Relaxed structures: Al4CO4

In Al4CO4, one C atom in 4 was replaced by S or Cl. All runs used one cell of 36 atoms, in which the atoms and the lattice relaxed.

Al4CO4 (Cmc21), relaxed in r2SCAN+D3(BJ):
{"group": "Cmc2_1", "cell": {"a": 5.729, "b": 8.503, "c": 9.068}, "sites": [["Al", "4a", 0, 0.0611, 0.499], ["Al", "4a", 0, 0.3983, 0.4187], ["Al", "8b", 0.2288, 0.3351, 0.7089], ["C", "4a", 0, 0.1949, 0.3244], ["O", "4a", 0, 0.1938, 0.6552], ["O", "4a", 0, 0.4415, 0.7985], ["O", "8b", 0.2449, 0.066, 0.0329]]}

S substituting for C in Al4CO4 (Cmc21), 1 in 4, relaxed in HSE06:
36
Lattice="5.6689 0 0 0 -8.8561 0.1732 -2.8344 4.6144 -9.5434" pbc="T T T"
Al 2.834 3.935 -9.425
Al 2.834 0.989 -8.824
Al 0 -3.382 -8.409
C 2.834 2.705 -7.872
C 0 -1.528 -7.727
O 2.834 -0.318 -7.597
O 0 -4.793 -7.357
Al -1.317 3.113 -6.836
Al 1.317 3.113 -6.836
Al -1.552 -1.191 -6.697
Al 1.552 -1.191 -6.697
O 0 1.904 -6.311
O 2.834 -2.359 -6.11
O -1.481 -4.652 -5.186
O 1.481 -4.652 -5.186
O -1.419 -0.354 -5.06
O 1.419 -0.354 -5.06
Al 0 0.707 -4.979
Al 2.834 -3.574 -4.768
Al 0 -4.703 -4.254
Al 2.834 -0.797 -3.921
S 0 -6.604 -3.193
C 2.834 -2.599 -3.055
O 0 -3.665 -2.89
O 2.834 0.382 -2.633
Al 1.326 -2.979 -1.894
Al 4.343 -2.979 -1.894
Al 1.437 -7.747 -1.495
Al 4.231 -7.747 -1.495
O 0 -1.927 -1.196
O 2.834 -6.504 -1.081
O 1.459 -4.004 -0.359
O 4.21 -4.004 -0.359
Al 2.834 -5.138 0.069
O 1.438 -8.487 0.16
O 4.231 -8.487 0.16

S substituting for C in Al4CO4 (Cmc21), 1 in 4, relaxed in PBEsol:
36
Lattice="5.7053 0 0 0 -8.8664 0.1606 -2.8527 4.6064 -9.5349" pbc="T T T"
Al 2.853 3.933 -9.409
Al 2.853 0.986 -8.835
Al 0 -3.39 -8.41
C 2.853 2.693 -7.864
C 0 -1.536 -7.729
O 2.853 -0.327 -7.606
O 0 -4.824 -7.372
Al -1.328 3.093 -6.826
Al 1.328 3.093 -6.826
Al -1.558 -1.193 -6.701
Al 1.558 -1.193 -6.701
O 0 1.891 -6.282
O 2.853 -2.367 -6.111
O -1.497 -4.673 -5.191
O 1.497 -4.673 -5.191
O -1.429 -0.363 -5.053
O 1.429 -0.363 -5.053
Al 0 0.691 -4.941
Al 2.853 -3.588 -4.769
Al 0 -4.708 -4.268
Al 2.853 -0.82 -3.929
S 0 -6.608 -3.161
C 2.853 -2.613 -3.058
O 0 -3.652 -2.908
O 2.853 0.376 -2.646
Al 1.338 -2.978 -1.902
Al 4.367 -2.978 -1.902
Al 1.455 -7.765 -1.524
Al 4.25 -7.765 -1.524
O 0 -1.935 -1.185
O 2.853 -6.514 -1.105
O 1.47 -4.014 -0.37
O 4.235 -4.014 -0.37
Al 2.853 -5.146 0.059
O 1.438 -8.478 0.15
O 4.267 -8.478 0.15

S substituting for C in Al4CO4 (Cmc21), 1 in 4, relaxed in r2SCAN:
36
Lattice="5.6737 0 0 0 -8.8458 0.1721 -2.8368 4.6079 -9.5436" pbc="T T T"
Al 2.837 3.936 -9.425
Al 2.837 0.988 -8.822
Al 0 -3.38 -8.405
C 2.837 2.703 -7.872
C 0 -1.527 -7.728
O 2.837 -0.32 -7.598
O 0 -4.795 -7.36
Al -1.32 3.101 -6.835
Al 1.32 3.101 -6.835
Al -1.552 -1.196 -6.7
Al 1.552 -1.196 -6.7
O 0 1.89 -6.313
O 2.837 -2.369 -6.119
O -1.482 -4.653 -5.185
O 1.482 -4.653 -5.185
O -1.422 -0.36 -5.059
O 1.422 -0.36 -5.059
Al 0 0.699 -4.977
Al 2.837 -3.575 -4.768
Al 0 -4.696 -4.251
Al 2.837 -0.799 -3.918
S 0 -6.599 -3.189
C 2.837 -2.599 -3.056
O 0 -3.655 -2.891
O 2.837 0.387 -2.636
Al 1.329 -2.97 -1.894
Al 4.345 -2.97 -1.894
Al 1.439 -7.729 -1.5
Al 4.235 -7.729 -1.5
O 0 -1.918 -1.194
O 2.837 -6.483 -1.091
O 1.459 -3.997 -0.357
O 4.215 -3.997 -0.357
Al 2.837 -5.127 0.07
O 1.441 -8.471 0.157
O 4.233 -8.471 0.157

S substituting for C in Al4CO4 (Cmc21), 1 in 4, relaxed in r2SCAN+D3(BJ):
36
Lattice="5.6625 0 0 0 -8.8137 0.1718 -2.8312 4.5914 -9.5155" pbc="T T T"
Al 2.831 3.928 -9.396
Al 2.831 0.986 -8.796
Al 0 -3.365 -8.376
C 2.831 2.693 -7.851
C 0 -1.519 -7.705
O 2.831 -0.32 -7.576
O 0 -4.779 -7.336
Al -1.318 3.083 -6.815
Al 1.318 3.083 -6.815
Al -1.549 -1.194 -6.68
Al 1.549 -1.194 -6.68
O 0 1.872 -6.299
O 2.831 -2.37 -6.107
O -1.481 -4.643 -5.169
O 1.481 -4.643 -5.169
O -1.42 -0.364 -5.04
O 1.42 -0.364 -5.04
Al 0 0.691 -4.958
Al 2.831 -3.566 -4.753
Al 0 -4.677 -4.241
Al 2.831 -0.799 -3.904
S 0 -6.572 -3.177
C 2.831 -2.591 -3.047
O 0 -3.637 -2.885
O 2.831 0.388 -2.628
Al 1.327 -2.954 -1.889
Al 4.335 -2.954 -1.889
Al 1.434 -7.696 -1.497
Al 4.228 -7.696 -1.497
O 0 -1.903 -1.194
O 2.831 -6.45 -1.095
O 1.456 -3.98 -0.356
O 4.206 -3.98 -0.356
Al 2.831 -5.105 0.071
O 1.438 -8.435 0.159
O 4.224 -8.435 0.159

Cl substituting for C in Al4CO4 (Cmc21), 1 in 4, spin-polarized, relaxed in HSE06:
36
Lattice="5.6757 -0.0135 -0.0882 0.0171 -8.6742 0.1946 -2.6978 4.5537 -9.3746" pbc="T T T"
Al 2.959 3.872 -9.402
Al 0.153 -0.43 -9.236
Al 3.034 0.982 -8.65
Al 0.135 -3.29 -8.423
C 2.988 2.729 -7.819
C 0.143 -1.502 -7.576
O 0.21 -4.758 -7.44
O 3.021 -0.274 -7.415
Al 1.478 3.072 -6.752
Al -1.141 3.165 -6.751
Al 1.7 -1.147 -6.559
Al -1.363 -1.165 -6.453
O 2.972 -2.307 -5.997
O 0.139 2.01 -5.993
O -1.134 -4.298 -5.212
O 1.652 -4.648 -5.033
O 1.568 -0.333 -4.944
O -1.195 -0.367 -4.798
Al 3.026 -3.56 -4.706
Al 0.206 0.79 -4.586
Al 0.141 -4.944 -4.115
Al 2.977 -0.843 -3.865
Cl 3.936 -6.254 -3.645
C 2.946 -2.634 -3.005
O 0.142 -3.963 -2.675
O 2.808 0.28 -2.543
Al 4.465 -3.076 -1.936
Al 1.423 -2.976 -1.868
Al 1.412 -7.45 -1.678
Al 4.119 -7.374 -1.614
O 0.06 -1.842 -1.338
O 2.727 -6.26 -1.099
O 4.29 -3.96 -0.338
O 1.526 -3.826 -0.238
O 1.365 -8.241 -0.026
O 4.299 -8.223 -0.039

Cl substituting for C in Al4CO4 (Cmc21), 1 in 4, spin-polarized, relaxed in PBEsol:
36
Lattice="5.7042 -0.0113 -0.0928 0.0136 -8.6618 0.1928 -2.702 4.544 -9.384" pbc="T T T"
Al 2.981 3.873 -9.419
Al 0.163 -0.423 -9.242
Al 3.06 0.985 -8.662
Al 0.136 -3.281 -8.442
C 3.011 2.733 -7.833
C 0.148 -1.499 -7.585
O 0.213 -4.765 -7.468
O 3.043 -0.277 -7.425
Al 1.495 3.06 -6.766
Al -1.142 3.159 -6.758
Al 1.709 -1.148 -6.568
Al -1.361 -1.173 -6.455
O 2.99 -2.311 -6.003
O 0.146 2.003 -5.991
O -1.118 -4.281 -5.22
O 1.671 -4.651 -5.041
O 1.575 -0.335 -4.946
O -1.196 -0.377 -4.791
Al 3.053 -3.569 -4.706
Al 0.207 0.784 -4.57
Al 0.154 -4.961 -4.121
Al 2.993 -0.853 -3.875
Cl 3.943 -6.253 -3.677
C 2.962 -2.638 -3.008
O 0.146 -3.975 -2.67
O 2.815 0.277 -2.547
Al 4.487 -3.074 -1.944
Al 1.434 -2.97 -1.872
Al 1.41 -7.425 -1.7
Al 4.133 -7.355 -1.632
O 0.06 -1.829 -1.353
O 2.734 -6.232 -1.119
O 4.312 -3.947 -0.335
O 1.537 -3.806 -0.232
O 1.36 -8.212 -0.036
O 4.317 -8.196 -0.045

Cl substituting for C in Al4CO4 (Cmc21), 1 in 4, spin-polarized, relaxed in r2SCAN:
36
Lattice="5.6792 -0.0133 -0.0907 0.0168 -8.6557 0.1989 -2.6952 4.5485 -9.3779" pbc="T T T"
Al 2.964 3.875 -9.408
Al 0.158 -0.416 -9.234
Al 3.042 0.987 -8.647
Al 0.14 -3.277 -8.42
C 2.995 2.734 -7.826
C 0.146 -1.492 -7.576
O 0.216 -4.75 -7.446
O 3.027 -0.269 -7.413
Al 1.484 3.061 -6.759
Al -1.137 3.16 -6.757
Al 1.702 -1.144 -6.56
Al -1.361 -1.169 -6.452
O 2.973 -2.312 -6.009
O 0.142 1.992 -6.007
O -1.122 -4.285 -5.209
O 1.657 -4.643 -5.032
O 1.574 -0.331 -4.942
O -1.194 -0.377 -4.792
Al 3.032 -3.556 -4.709
Al 0.205 0.786 -4.585
Al 0.149 -4.94 -4.109
Al 2.979 -0.844 -3.858
Cl 3.929 -6.254 -3.663
C 2.948 -2.633 -3.006
O 0.142 -3.96 -2.666
O 2.806 0.279 -2.536
Al 4.467 -3.065 -1.936
Al 1.426 -2.965 -1.866
Al 1.411 -7.422 -1.675
Al 4.12 -7.346 -1.617
O 0.06 -1.824 -1.346
O 2.727 -6.227 -1.107
O 4.295 -3.944 -0.333
O 1.527 -3.807 -0.231
O 1.365 -8.213 -0.021
O 4.301 -8.196 -0.039

Cl substituting for C in Al4CO4 (Cmc21), 1 in 4, spin-polarized, relaxed in r2SCAN+D3(BJ):
36
Lattice="5.6694 -0.0121 -0.0942 0.0148 -8.6072 0.1997 -2.6834 4.524 -9.348" pbc="T T T"
Al 2.965 3.866 -9.383
Al 0.165 -0.402 -9.2
Al 3.046 0.987 -8.618
Al 0.143 -3.254 -8.394
C 2.997 2.729 -7.805
C 0.15 -1.479 -7.551
O 0.22 -4.728 -7.432
O 3.028 -0.264 -7.386
Al 1.487 3.038 -6.742
Al -1.127 3.141 -6.737
Al 1.703 -1.14 -6.539
Al -1.353 -1.17 -6.428
O 2.971 -2.312 -6
O 0.147 1.967 -5.998
O -1.102 -4.259 -5.189
O 1.66 -4.625 -5.016
O 1.574 -0.332 -4.922
O -1.187 -0.387 -4.766
Al 3.036 -3.545 -4.695
Al 0.205 0.78 -4.568
Al 0.159 -4.93 -4.087
Al 2.975 -0.843 -3.842
Cl 3.906 -6.231 -3.675
C 2.944 -2.625 -2.997
O 0.145 -3.952 -2.646
O 2.793 0.276 -2.523
Al 4.461 -3.047 -1.932
Al 1.425 -2.945 -1.86
Al 1.401 -7.363 -1.675
Al 4.105 -7.292 -1.62
O 0.06 -1.8 -1.353
O 2.718 -6.169 -1.119
O 4.291 -3.917 -0.329
O 1.528 -3.771 -0.223
O 1.354 -8.148 -0.022
O 4.291 -8.134 -0.043
